Relaxed structures: InGaP2

In InGaP2, one P atom in 18 (site 2 of 6) was replaced by As or Se. All runs used one cell of 36 atoms, in which the atoms and the lattice relaxed.

InGaP2 (Cm), relaxed in r2SCAN:
{"group": "Cm", "cell": {"a": 13.496, "b": 3.986, "c": 11.437, "beta": 115.96}, "sites": [["Ga", "2a", 0.0802, 0.5, 0.8514], ["Ga", "2a", 0.0966, 0, 0.485], ["Ga", "2a", 0.2478, 0.5, 0.807], ["In", "2a", 0.2389, 0, 0.1844], ["In", "2a", 0.4208, 0.5, 0.5285], ["In", "2a", 0.4237, 0, 0.1416], ["P", "2a", 0.0698, 0, 0.9648], ["P", "2a", 0.096, 0.5, 0.3649], ["P", "2a", 0.2385, 0.5, 0.3214], ["P", "2a", 0.2568, 0, 0.6898], ["P", "2a", 0.4092, 0, 0.6609], ["P", "2a", 0.4217, 0.5, 0.0002]]}

InGaP2 (Cm), relaxed in PBEsol:
{"group": "Cm", "cell": {"a": 13.44, "b": 3.969, "c": 11.38, "beta": 115.96}, "sites": [["Ga", "2a", 0.0805, 0.5, 0.8516], ["Ga", "2a", 0.0965, 0, 0.4849], ["Ga", "2a", 0.2476, 0.5, 0.807], ["In", "2a", 0.2387, 0, 0.1841], ["In", "2a", 0.4209, 0.5, 0.5285], ["In", "2a", 0.4238, 0, 0.1419], ["P", "2a", 0.07, 0, 0.9647], ["P", "2a", 0.0956, 0.5, 0.3648], ["P", "2a", 0.239, 0.5, 0.3213], ["P", "2a", 0.2566, 0, 0.69], ["P", "2a", 0.4094, 0, 0.6608], ["P", "2a", 0.4213, 0.5, 0.0004]]}

As substituting for P (site 2 of 6) in InGaP2 (Cm), 1 in 18, relaxed in r2SCAN:
36
Lattice="-6.7629 -5.9942 0.0163 -6.7629 5.9942 0.0163 4.9903 0 -10.3151" pbc="T T T"
P -2.823 -1.998 -10.292
P 3.925 0.002 -10.296
P -2.838 1.996 -10.279
In -3.51 -3.994 -8.836
In -3.51 -0.002 -8.836
In -3.52 3.996 -8.832
In 0.536 -1.998 -8.404
In -6.225 -0.002 -8.389
In 0.538 2 -8.405
P -6.926 -1.998 -6.98
P -0.145 -0.001 -6.995
P -6.908 1.999 -6.979
P -2.289 -4.004 -6.554
P -2.289 0.008 -6.554
P -2.303 3.996 -6.538
Ga -2.917 -1.998 -5.37
Ga -9.646 0.006 -5.287
Ga -2.883 1.992 -5.303
In -5.495 -1.998 -4.856
In 1.292 0.011 -4.868
In -5.47 1.987 -4.852
P -6.297 -3.995 -3.477
P -6.297 -0.001 -3.477
P -6.222 3.996 -3.489
As -1.772 -1.998 -3.187
P -8.501 -0.015 -3.177
P -1.738 2.013 -3.193
Ga -9.198 -1.998 -1.958
Ga -2.465 0.064 -1.945
Ga -9.227 1.934 -1.929
Ga -4.948 -4.009 -1.509
Ga -4.948 0.013 -1.509
Ga -4.918 3.996 -1.51
P -5.637 -1.998 -0.349
P -12.416 -0.005 -0.328
P -5.653 2.004 -0.344

As substituting for P (site 2 of 6) in InGaP2 (Cm), 1 in 18, relaxed in PBEsol:
36
Lattice="-6.735 -5.9694 0.0152 -6.735 5.9694 0.0152 4.9682 0 -10.2652" pbc="T T T"
P -2.82 -1.99 -10.241
P 3.9 0.002 -10.243
P -2.835 1.988 -10.228
In -3.497 -3.977 -8.793
In -3.497 -0.002 -8.793
In -3.507 3.98 -8.788
In 0.533 -1.99 -8.366
In -6.201 -0.002 -8.352
In 0.534 1.992 -8.367
P -0.137 0 -6.962
P -6.89 -1.99 -6.949
P -6.872 1.99 -6.947
P -2.284 -3.988 -6.526
P -2.284 0.008 -6.526
P -2.298 3.98 -6.51
Ga -2.907 -1.99 -5.349
Ga -9.608 0.006 -5.265
Ga -2.873 1.984 -5.28
In -5.472 -1.99 -4.832
In 1.287 0.011 -4.844
In -5.448 1.978 -4.829
P -6.267 -3.979 -3.463
P -6.267 -0.001 -3.463
P -6.191 3.98 -3.474
As -1.77 -1.99 -3.17
P -8.469 -0.016 -3.163
P -1.734 2.006 -3.178
Ga -9.162 -1.99 -1.951
Ga -2.458 0.067 -1.936
Ga -9.193 1.923 -1.921
Ga -4.926 -3.992 -1.5
Ga -4.926 0.013 -1.5
Ga -4.894 3.98 -1.5
P -5.611 -1.99 -0.348
P -12.363 -0.006 -0.328
P -5.628 1.996 -0.343

Se substituting for P (site 2 of 6) in InGaP2 (Cm), 1 in 18, relaxed in r2SCAN:
36
Lattice="-6.8172 -5.9899 0.0213 -6.8172 5.9899 0.0213 5.0382 0 -10.3005" pbc="T T T"
P -2.806 -1.997 -10.265
In -3.536 -3.994 -8.826
In -3.536 0.001 -8.826
In -3.549 3.993 -8.819
In 0.57 -1.997 -8.377
In -6.264 0.004 -8.363
In 0.553 1.992 -8.384
P -6.996 -1.997 -6.971
P -0.124 -0.009 -6.968
P -6.941 2.006 -6.947
P -2.277 -3.991 -6.549
P -2.277 -0.002 -6.549
P -2.321 3.993 -6.537
Ga -3.04 -1.997 -5.428
Ga -9.706 0.02 -5.293
Ga -2.889 1.977 -5.314
In 1.353 0.018 -4.864
In -5.591 -1.997 -4.841
In -5.464 1.978 -4.843
P -6.352 -4.004 -3.462
P -6.352 0.01 -3.462
P -6.085 3.993 -3.486
Se -1.911 -1.997 -3.186
P -8.563 -0.011 -3.176
P -1.746 2.008 -3.198
Ga -9.239 -1.997 -1.928
Ga -2.554 0.124 -1.902
Ga -9.371 1.872 -1.88
Ga -5.024 -4.015 -1.483
Ga -5.024 0.022 -1.483
Ga -4.893 3.993 -1.49
P -5.665 -1.997 -0.325
P -12.521 -0.018 -0.31
P -5.704 2.015 -0.332
P -1.074 -0.011 0.003
P -7.891 2.007 0.025

Se substituting for P (site 2 of 6) in InGaP2 (Cm), 1 in 18, relaxed in PBEsol:
36
Lattice="-6.7753 -5.9637 0.0307 -6.7753 5.9637 0.0307 5.0214 0 -10.2688" pbc="T T T"
P 3.951 -0.007 -10.257
P -2.797 -1.988 -10.228
P -2.824 1.995 -10.227
In -3.506 -3.974 -8.791
In -3.506 -0.002 -8.791
In -3.519 3.976 -8.782
In 0.565 1.988 -8.351
In 0.574 -1.988 -8.344
In -6.21 0 -8.321
P -6.924 -1.988 -6.926
P -0.11 -0.004 -6.946
P -6.885 1.992 -6.915
P -2.266 -3.981 -6.525
P -2.266 0.005 -6.525
P -2.298 3.976 -6.513
Ga -3 -1.988 -5.41
Ga -9.644 0.01 -5.262
Ga -2.869 1.978 -5.292
In -5.531 -1.988 -4.798
In 1.345 0.023 -4.849
In -5.431 1.965 -4.818
P -6.103 3.976 -3.468
P -6.302 -3.986 -3.439
P -6.302 0.01 -3.439
Se -1.816 -1.988 -3.171
P -8.512 -0.015 -3.155
P -1.736 2.003 -3.185
Ga -9.199 -1.988 -1.925
Ga -2.531 0.133 -1.889
Ga -9.306 1.855 -1.858
Ga -4.983 -3.988 -1.468
Ga -4.983 0.012 -1.468
Ga -4.876 3.976 -1.472
P -5.635 -1.988 -0.314
P -12.434 -0.015 -0.292
P -5.659 2.003 -0.322
